Relaxed structures: WMoSi4

The amount of Mn in WMoSi4 was varied, by putting it in place of one W atom in cells of 36 and 24 atoms. In each cell the atoms and the lattice relaxed.

Mn substituting for W in WMoSi4 (Imma), 16.7% Mn, relaxed in PBEsol:
{"group": "Imm2", "cell": {"a": 7.786, "b": 13.512, "c": 9.014}, "sites": [["Mn", "2b", 0, 0.5, 0.1256], ["Mo", "2a", 0, 0, 0.3773], ["Mo", "2b", 0, 0.5, 0.6248], ["Mo", "4d", 0, 0.1657, 0.6248], ["Mo", "4d", 0, 0.3343, 0.3736], ["Si", "4c", 0.1629, 0.5, 0.3718], ["Si", "4c", 0.1633, 0.5, 0.8782], ["Si", "4c", 0.1655, 0, 0.1255], ["Si", "4c", 0.168, 0, 0.6246], ["Si", "8e", 0.1633, 0.3363, 0.1255], ["Si", "8e", 0.1653, 0.333, 0.6246], ["Si", "8e", 0.1654, 0.1667, 0.3751], ["Si", "8e", 0.1661, 0.1667, 0.8749], ["W", "2a", 0, 0, 0.8728], ["W", "4d", 0, 0.1674, 0.1251], ["W", "4d", 0, 0.3341, 0.8762]]}

Mn substituting for W in WMoSi4 (Imma), 25% Mn, relaxed in PBEsol:
24
Lattice="2.2543 -3.8846 -4.5006 -2.2543 -3.8846 4.5006 -6.7401 -3.8846 -4.4892" pbc="T T T"
Si -4.455 -7.096 -5.597
Mn -2.241 -5.827 -5.615
Si -6.743 -7.113 -3.361
Si -2.245 -7.095 -3.409
Mo -4.483 -5.827 -3.351
Mo -0.013 -5.827 -3.393
Si -2.245 -4.558 -3.409
Si -6.743 -4.541 -3.361
Si 0.006 -3.234 -3.377
W -6.726 -9.712 -3.346
Si -4.492 -8.439 -3.329
Si -4.492 -3.214 -3.329
Si -6.709 -8.443 -1.096
Si -2.282 -8.442 -1.133
Si -4.496 -7.137 -1.123
Si 0.001 -7.112 -1.128
Mo -6.729 -5.827 -1.118
Mo -2.262 -5.827 -1.123
Si -4.496 -4.517 -1.123
Si 0.001 -4.542 -1.128
Si -2.282 -3.212 -1.133
W 0.001 -1.942 -1.124
W -4.507 -5.827 1.113
Si -2.248 -4.535 1.123
